Relaxed structures: TaNb2Mo2Rh

Hydrostatic pressure was applied to TaNb2Mo2Rh. The atoms and the lattice relaxed at each pressure.

TaNb2Mo2Rh (I4mm), relaxed in N12 (VASP):
{"group": "I4mm", "cell": {"a": 4.532, "c": 18.977}, "sites": [["Mo", "4b", 0, 0.5, 0.0854], ["Mo", "4b", 0, 0.5, 0.4144], ["Nb", "2a", 0, 0, 0.0004], ["Nb", "2a", 0, 0, 0.3354], ["Nb", "2a", 0, 0, 0.6647], ["Nb", "2a", 0, 0, 0.8349], ["Rh", "4b", 0, 0.5, 0.2495], ["Ta", "2a", 0, 0, 0.166], ["Ta", "2a", 0, 0, 0.5]]}

TaNb2Mo2Rh (I4mm), at 4 GPa, relaxed in r2SCAN (our DFT code):
{"group": "I4mm", "cell": {"a": 4.528, "c": 18.947}, "sites": [["Mo", "4b", 0, 0.5, 0.0855], ["Mo", "4b", 0, 0.5, 0.4144], ["Nb", "2a", 0, 0, 0.0003], ["Nb", "2a", 0, 0, 0.3353], ["Nb", "2a", 0, 0, 0.6646], ["Nb", "2a", 0, 0, 0.8345], ["Rh", "4b", 0, 0.5, 0.2496], ["Ta", "2a", 0, 0, 0.1663], ["Ta", "2a", 0, 0, 0.4999]]}

TaNb2Mo2Rh (I4mm), at 4 GPa, relaxed in PBEsol (our DFT code):
{"group": "I4mm", "cell": {"a": 4.499, "c": 18.798}, "sites": [["Mo", "4b", 0, 0.5, 0.0854], ["Mo", "4b", 0, 0.5, 0.4144], ["Nb", "2a", 0, 0, 0.0002], ["Nb", "2a", 0, 0, 0.3351], ["Nb", "2a", 0, 0, 0.6648], ["Nb", "2a", 0, 0, 0.8344], ["Rh", "4b", 0, 0.5, 0.2497], ["Ta", "2a", 0, 0, 0.1664], ["Ta", "2a", 0, 0, 0.4999]]}

TaNb2Mo2Rh (I4mm), at 4 GPa, relaxed in N12 (VASP):
{"group": "I4mm", "cell": {"a": 4.507, "c": 18.867}, "sites": [["Mo", "4b", 0, 0.5, 0.0853], ["Mo", "4b", 0, 0.5, 0.4144], ["Nb", "2a", 0, 0, 0.0003], ["Nb", "2a", 0, 0, 0.3352], ["Nb", "2a", 0, 0, 0.6648], ["Nb", "2a", 0, 0, 0.8348], ["Rh", "4b", 0, 0.5, 0.2496], ["Ta", "2a", 0, 0, 0.1661], ["Ta", "2a", 0, 0, 0.5]]}

TaNb2Mo2Rh (I4mm), at 4 GPa, relaxed in r2SCAN+SOC (our DFT code):
{"group": "I4mm", "cell": {"a": 4.527, "c": 18.956}, "sites": [["Mo", "4b", 0, 0.5, 0.0855], ["Mo", "4b", 0, 0.5, 0.4144], ["Nb", "2a", 0, 0, 0.0003], ["Nb", "2a", 0, 0, 0.3353], ["Nb", "2a", 0, 0, 0.6646], ["Nb", "2a", 0, 0, 0.8346], ["Rh", "4b", 0, 0.5, 0.2496], ["Ta", "2a", 0, 0, 0.1662], ["Ta", "2a", 0, 0, 0.5]]}

TaNb2Mo2Rh (I4mm), at 4 GPa, relaxed in HSE06 (our DFT code):
{"group": "I4mm", "cell": {"a": 4.509, "c": 18.913}, "sites": [["Mo", "4b", 0, 0.5, 0.0856], ["Mo", "4b", 0, 0.5, 0.4141], ["Nb", "2a", 0, 0, 0.0003], ["Nb", "2a", 0, 0, 0.336], ["Nb", "2a", 0, 0, 0.6639], ["Nb", "2a", 0, 0, 0.8352], ["Rh", "4b", 0, 0.5, 0.2498], ["Ta", "2a", 0, 0, 0.1657], ["Ta", "2a", 0, 0, 0.4999]]}

TaNb2Mo2Rh (I4mm), at 8 GPa, relaxed in r2SCAN (our DFT code):
{"group": "I4mm", "cell": {"a": 4.504, "c": 18.844}, "sites": [["Mo", "4b", 0, 0.5, 0.0855], ["Mo", "4b", 0, 0.5, 0.4144], ["Nb", "2a", 0, 0, 0.0003], ["Nb", "2a", 0, 0, 0.3352], ["Nb", "2a", 0, 0, 0.6647], ["Nb", "2a", 0, 0, 0.8345], ["Rh", "4b", 0, 0.5, 0.2497], ["Ta", "2a", 0, 0, 0.1663], ["Ta", "2a", 0, 0, 0.4999]]}

TaNb2Mo2Rh (I4mm), at 8 GPa, relaxed in PBEsol (our DFT code):
{"group": "I4mm", "cell": {"a": 4.477, "c": 18.699}, "sites": [["Mo", "4b", 0, 0.5, 0.0854], ["Mo", "4b", 0, 0.5, 0.4144], ["Nb", "2a", 0, 0, 0.0002], ["Nb", "2a", 0, 0, 0.335], ["Nb", "2a", 0, 0, 0.6649], ["Nb", "2a", 0, 0, 0.8343], ["Rh", "4b", 0, 0.5, 0.2498], ["Ta", "2a", 0, 0, 0.1665], ["Ta", "2a", 0, 0, 0.4999]]}

TaNb2Mo2Rh (I4mm), at 8 GPa, relaxed in N12 (VASP):
{"group": "I4mm", "cell": {"a": 4.483, "c": 18.764}, "sites": [["Mo", "4b", 0, 0.5, 0.0853], ["Mo", "4b", 0, 0.5, 0.4144], ["Nb", "2a", 0, 0, 0.0003], ["Nb", "2a", 0, 0, 0.3351], ["Nb", "2a", 0, 0, 0.6649], ["Nb", "2a", 0, 0, 0.8347], ["Rh", "4b", 0, 0.5, 0.2496], ["Ta", "2a", 0, 0, 0.1662], ["Ta", "2a", 0, 0, 0.5]]}

TaNb2Mo2Rh (I4mm), at 8 GPa, relaxed in r2SCAN+SOC (our DFT code):
{"group": "I4mm", "cell": {"a": 4.503, "c": 18.852}, "sites": [["Mo", "4b", 0, 0.5, 0.0855], ["Mo", "4b", 0, 0.5, 0.4144], ["Nb", "2a", 0, 0, 0.0003], ["Nb", "2a", 0, 0, 0.3352], ["Nb", "2a", 0, 0, 0.6647], ["Nb", "2a", 0, 0, 0.8345], ["Rh", "4b", 0, 0.5, 0.2496], ["Ta", "2a", 0, 0, 0.1663], ["Ta", "2a", 0, 0, 0.4999]]}

TaNb2Mo2Rh (I4mm), at 8 GPa, relaxed in HSE06 (our DFT code):
{"group": "I4mm", "cell": {"a": 4.487, "c": 18.812}, "sites": [["Mo", "4b", 0, 0.5, 0.0856], ["Mo", "4b", 0, 0.5, 0.4141], ["Nb", "2a", 0, 0, 0.0003], ["Nb", "2a", 0, 0, 0.3359], ["Nb", "2a", 0, 0, 0.664], ["Nb", "2a", 0, 0, 0.835], ["Rh", "4b", 0, 0.5, 0.2498], ["Ta", "2a", 0, 0, 0.1658], ["Ta", "2a", 0, 0, 0.4999]]}

TaNb2Mo2Rh (I4mm), at 12 GPa, relaxed in r2SCAN (our DFT code):
{"group": "I4mm", "cell": {"a": 4.482, "c": 18.748}, "sites": [["Mo", "4b", 0, 0.5, 0.0855], ["Mo", "4b", 0, 0.5, 0.4144], ["Nb", "2a", 0, 0, 0.0003], ["Nb", "2a", 0, 0, 0.3351], ["Nb", "2a", 0, 0, 0.6648], ["Nb", "2a", 0, 0, 0.8344], ["Rh", "4b", 0, 0.5, 0.2497], ["Ta", "2a", 0, 0, 0.1664], ["Ta", "2a", 0, 0, 0.4999]]}

TaNb2Mo2Rh (I4mm), at 12 GPa, relaxed in PBEsol (our DFT code):
{"group": "I4mm", "cell": {"a": 4.455, "c": 18.607}, "sites": [["Mo", "4b", 0, 0.5, 0.0854], ["Mo", "4b", 0, 0.5, 0.4145], ["Nb", "2a", 0, 0, 0.0002], ["Nb", "2a", 0, 0, 0.3349], ["Nb", "2a", 0, 0, 0.665], ["Nb", "2a", 0, 0, 0.8343], ["Rh", "4b", 0, 0.5, 0.2498], ["Ta", "2a", 0, 0, 0.1665], ["Ta", "2a", 0, 0, 0.4999]]}

TaNb2Mo2Rh (I4mm), at 12 GPa, relaxed in N12 (VASP):
{"group": "I4mm", "cell": {"a": 4.462, "c": 18.668}, "sites": [["Mo", "4b", 0, 0.5, 0.0853], ["Mo", "4b", 0, 0.5, 0.4144], ["Nb", "2a", 0, 0, 0.0003], ["Nb", "2a", 0, 0, 0.335], ["Nb", "2a", 0, 0, 0.665], ["Nb", "2a", 0, 0, 0.8346], ["Rh", "4b", 0, 0.5, 0.2496], ["Ta", "2a", 0, 0, 0.1663], ["Ta", "2a", 0, 0, 0.5]]}

TaNb2Mo2Rh (I4mm), at 12 GPa, relaxed in r2SCAN+SOC (our DFT code):
{"group": "I4mm", "cell": {"a": 4.482, "c": 18.755}, "sites": [["Mo", "4b", 0, 0.5, 0.0855], ["Mo", "4b", 0, 0.5, 0.4144], ["Nb", "2a", 0, 0, 0.0003], ["Nb", "2a", 0, 0, 0.3351], ["Nb", "2a", 0, 0, 0.6648], ["Nb", "2a", 0, 0, 0.8344], ["Rh", "4b", 0, 0.5, 0.2497], ["Ta", "2a", 0, 0, 0.1664], ["Ta", "2a", 0, 0, 0.4999]]}

TaNb2Mo2Rh (I4mm), at 12 GPa, relaxed in HSE06 (our DFT code):
{"group": "I4mm", "cell": {"a": 4.466, "c": 18.718}, "sites": [["Mo", "4b", 0, 0.5, 0.0856], ["Mo", "4b", 0, 0.5, 0.4141], ["Nb", "2a", 0, 0, 0.0003], ["Nb", "2a", 0, 0, 0.3358], ["Nb", "2a", 0, 0, 0.6641], ["Nb", "2a", 0, 0, 0.8349], ["Rh", "4b", 0, 0.5, 0.2499], ["Ta", "2a", 0, 0, 0.1659], ["Ta", "2a", 0, 0, 0.4999]]}

TaNb2Mo2Rh (I4mm), at 16 GPa, relaxed in r2SCAN (our DFT code):
{"group": "I4mm", "cell": {"a": 4.462, "c": 18.659}, "sites": [["Mo", "4b", 0, 0.5, 0.0854], ["Mo", "4b", 0, 0.5, 0.4144], ["Nb", "2a", 0, 0, 0.0003], ["Nb", "2a", 0, 0, 0.3351], ["Nb", "2a", 0, 0, 0.6648], ["Nb", "2a", 0, 0, 0.8343], ["Rh", "4b", 0, 0.5, 0.2497], ["Ta", "2a", 0, 0, 0.1664], ["Ta", "2a", 0, 0, 0.4999]]}

TaNb2Mo2Rh (I4mm), at 16 GPa, relaxed in PBEsol (our DFT code):
{"group": "I4mm", "cell": {"a": 4.435, "c": 18.523}, "sites": [["Mo", "4b", 0, 0.5, 0.0853], ["Mo", "4b", 0, 0.5, 0.4145], ["Nb", "2a", 0, 0, 0.0002], ["Nb", "2a", 0, 0, 0.3348], ["Nb", "2a", 0, 0, 0.6651], ["Nb", "2a", 0, 0, 0.8343], ["Rh", "4b", 0, 0.5, 0.2498], ["Ta", "2a", 0, 0, 0.1665], ["Ta", "2a", 0, 0, 0.4999]]}

TaNb2Mo2Rh (I4mm), at 16 GPa, relaxed in N12 (VASP):
{"group": "I4mm", "cell": {"a": 4.441, "c": 18.577}, "sites": [["Mo", "4b", 0, 0.5, 0.0853], ["Mo", "4b", 0, 0.5, 0.4145], ["Nb", "2a", 0, 0, 0.0003], ["Nb", "2a", 0, 0, 0.3349], ["Nb", "2a", 0, 0, 0.6651], ["Nb", "2a", 0, 0, 0.8346], ["Rh", "4b", 0, 0.5, 0.2497], ["Ta", "2a", 0, 0, 0.1663], ["Ta", "2a", 0, 0, 0.5]]}

TaNb2Mo2Rh (I4mm), at 16 GPa, relaxed in r2SCAN+SOC (our DFT code):
{"group": "I4mm", "cell": {"a": 4.461, "c": 18.664}, "sites": [["Mo", "4b", 0, 0.5, 0.0855], ["Mo", "4b", 0, 0.5, 0.4144], ["Nb", "2a", 0, 0, 0.0002], ["Nb", "2a", 0, 0, 0.3351], ["Nb", "2a", 0, 0, 0.6648], ["Nb", "2a", 0, 0, 0.8344], ["Rh", "4b", 0, 0.5, 0.2497], ["Ta", "2a", 0, 0, 0.1664], ["Ta", "2a", 0, 0, 0.4999]]}

TaNb2Mo2Rh (I4mm), at 16 GPa, relaxed in HSE06 (our DFT code):
{"group": "I4mm", "cell": {"a": 4.446, "c": 18.63}, "sites": [["Mo", "4b", 0, 0.5, 0.0855], ["Mo", "4b", 0, 0.5, 0.4141], ["Nb", "2a", 0, 0, 0.0002], ["Nb", "2a", 0, 0, 0.3357], ["Nb", "2a", 0, 0, 0.6642], ["Nb", "2a", 0, 0, 0.8348], ["Rh", "4b", 0, 0.5, 0.2499], ["Ta", "2a", 0, 0, 0.166], ["Ta", "2a", 0, 0, 0.4999]]}
